Relaxed structures: Pt7Ni5

Biaxial strain was applied to Pt7Ni5 in the (010) plane. Positive strain is tensile. Indices refer to the conventional cell of the ordered crystal (Pmm2). On the cubic axes of the simpler crystal in which Ni and Pt aren't told apart, (010) is of the type {110}. The atoms and the rest of the lattice relaxed, so that the only stress is the imposed one.

Pt7Ni5 (Pmm2), spin-polarized, relaxed in r2SCAN (doubtful):
{"group": "Pmm2", "cell": {"a": 2.712, "b": 8.04, "c": 7.528}, "sites": [["Ni", "1a", 0, 0, 0.9978], ["Ni", "2g", 0, 0.3283, 0.4847], ["Ni", "2h", 0.5, 0.1617, 0.2331], ["Pt", "1a", 0, 0, 0.4637], ["Pt", "1d", 0.5, 0.5, 0.2598], ["Pt", "1d", 0.5, 0.5, 0.7247], ["Pt", "2g", 0, 0.3215, 0.9999], ["Pt", "2h", 0.5, 0.1661, 0.7324]]}

Pt7Ni5 (Pmm2), -2% biaxial strain in the (010) plane, spin-polarized, relaxed in PBEsol:
{"group": "Pmm2", "cell": {"a": 2.641, "b": 8.194, "c": 7.252}, "sites": [["Ni", "1a", 0, 0, 0.0034], ["Ni", "2g", 0, 0.317, 0.4801], ["Ni", "2h", 0.5, 0.1629, 0.2328], ["Pt", "1a", 0, 0, 0.4641], ["Pt", "1d", 0.5, 0.5, 0.2666], ["Pt", "1d", 0.5, 0.5, 0.7113], ["Pt", "2g", 0, 0.3292, 0.9993], ["Pt", "2h", 0.5, 0.1635, 0.7384]]}

Pt7Ni5 (Pmm2), -2% biaxial strain in the (010) plane, spin-polarized, relaxed in r2SCAN (doubtful):
{"group": "Pmm2", "cell": {"a": 2.658, "b": 8.199, "c": 7.378}, "sites": [["Ni", "1a", 0, 0, 0.9995], ["Ni", "2g", 0, 0.3231, 0.4835], ["Ni", "2h", 0.5, 0.1621, 0.2331], ["Pt", "1a", 0, 0, 0.4635], ["Pt", "1d", 0.5, 0.5, 0.2624], ["Pt", "1d", 0.5, 0.5, 0.7197], ["Pt", "2g", 0, 0.3232, 0.0001], ["Pt", "2h", 0.5, 0.1653, 0.7339]]}

Pt7Ni5 (Pmm2), -1% biaxial strain in the (010) plane, spin-polarized, relaxed in PBEsol:
{"group": "Pmm2", "cell": {"a": 2.668, "b": 8.088, "c": 7.326}, "sites": [["Ni", "1a", 0, 0, 0.0023], ["Ni", "2g", 0, 0.321, 0.4807], ["Ni", "2h", 0.5, 0.1628, 0.234], ["Pt", "1a", 0, 0, 0.4646], ["Pt", "1d", 0.5, 0.5, 0.2633], ["Pt", "1d", 0.5, 0.5, 0.7151], ["Pt", "2g", 0, 0.3271, 0.999], ["Pt", "2h", 0.5, 0.1642, 0.7368]]}

Pt7Ni5 (Pmm2), -1% biaxial strain in the (010) plane, spin-polarized, relaxed in r2SCAN (doubtful):
{"group": "Pmm2", "cell": {"a": 2.685, "b": 8.114, "c": 7.453}, "sites": [["Ni", "1a", 0, 0, 0.9986], ["Ni", "2g", 0, 0.3259, 0.4841], ["Ni", "2h", 0.5, 0.162, 0.2332], ["Pt", "1a", 0, 0, 0.4636], ["Pt", "1d", 0.5, 0.5, 0.2608], ["Pt", "1d", 0.5, 0.5, 0.7225], ["Pt", "2g", 0, 0.3221, 0], ["Pt", "2h", 0.5, 0.1657, 0.733]]}

Pt7Ni5 (Pmm2), +1% biaxial strain in the (010) plane, spin-polarized, relaxed in PBEsol:
{"group": "Pmm2", "cell": {"a": 2.722, "b": 7.931, "c": 7.474}, "sites": [["Ni", "1a", 0, 0, 0.0005], ["Ni", "2g", 0, 0.3274, 0.482], ["Ni", "2h", 0.5, 0.1624, 0.235], ["Pt", "1a", 0, 0, 0.4654], ["Pt", "1d", 0.5, 0.5, 0.2589], ["Pt", "1d", 0.5, 0.5, 0.7203], ["Pt", "2g", 0, 0.3248, 0.9987], ["Pt", "2h", 0.5, 0.1652, 0.735]]}

Pt7Ni5 (Pmm2), +1% biaxial strain in the (010) plane, spin-polarized, relaxed in r2SCAN:
{"group": "Pmm2", "cell": {"a": 2.739, "b": 7.978, "c": 7.603}, "sites": [["Ni", "1a", 0, 0, 0.9969], ["Ni", "2g", 0, 0.3302, 0.4854], ["Ni", "2h", 0.5, 0.1614, 0.2329], ["Pt", "1a", 0, 0, 0.4638], ["Pt", "1d", 0.5, 0.5, 0.2592], ["Pt", "1d", 0.5, 0.5, 0.7263], ["Pt", "2g", 0, 0.3212, 0.9998], ["Pt", "2h", 0.5, 0.1663, 0.732]]}

Pt7Ni5 (Pmm2), +2% biaxial strain in the (010) plane, spin-polarized, relaxed in PBEsol:
{"group": "Pmm2", "cell": {"a": 2.749, "b": 7.872, "c": 7.548}, "sites": [["Ni", "1a", 0, 0, 0.9996], ["Ni", "2g", 0, 0.3298, 0.4826], ["Ni", "2h", 0.5, 0.1621, 0.2351], ["Pt", "1a", 0, 0, 0.4657], ["Pt", "1d", 0.5, 0.5, 0.2576], ["Pt", "1d", 0.5, 0.5, 0.7219], ["Pt", "2g", 0, 0.3241, 0.9985], ["Pt", "2h", 0.5, 0.1655, 0.7345]]}

Pt7Ni5 (Pmm2), +2% biaxial strain in the (010) plane, spin-polarized, relaxed in r2SCAN:
{"group": "Pmm2", "cell": {"a": 2.766, "b": 7.924, "c": 7.679}, "sites": [["Ni", "1a", 0, 0, 0.996], ["Ni", "2g", 0, 0.3319, 0.486], ["Ni", "2h", 0.5, 0.1611, 0.2326], ["Pt", "1a", 0, 0, 0.4639], ["Pt", "1d", 0.5, 0.5, 0.2588], ["Pt", "1d", 0.5, 0.5, 0.7276], ["Pt", "2g", 0, 0.321, 0.9997], ["Pt", "2h", 0.5, 0.1666, 0.7317]]}

Pt7Ni5 (Pmm2), +2% biaxial strain in the (010) plane, other dimensions held, spin-polarized, relaxed in PBEsol:
{"group": "Pmm2", "cell": {"a": 2.749, "b": 8.002, "c": 7.548}, "sites": [["Ni", "1a", 0, 0, 0.9994], ["Ni", "2g", 0, 0.3286, 0.4825], ["Ni", "2h", 0.5, 0.1623, 0.2352], ["Pt", "1a", 0, 0, 0.4657], ["Pt", "1d", 0.5, 0.5, 0.258], ["Pt", "1d", 0.5, 0.5, 0.7215], ["Pt", "2g", 0, 0.3242, 0.9986], ["Pt", "2h", 0.5, 0.1654, 0.7346]]}

Pt7Ni5 (Pmm2), +2% biaxial strain in the (010) plane, other dimensions held, spin-polarized, relaxed in r2SCAN:
{"group": "Pmm2", "cell": {"a": 2.766, "b": 8.04, "c": 7.679}, "sites": [["Ni", "1a", 0, 0, 0.9954], ["Ni", "2g", 0, 0.3315, 0.4863], ["Ni", "2h", 0.5, 0.161, 0.2325], ["Pt", "1a", 0, 0, 0.4641], ["Pt", "1d", 0.5, 0.5, 0.2585], ["Pt", "1d", 0.5, 0.5, 0.7279], ["Pt", "2g", 0, 0.3203, 0.9998], ["Pt", "2h", 0.5, 0.1667, 0.7315]]}
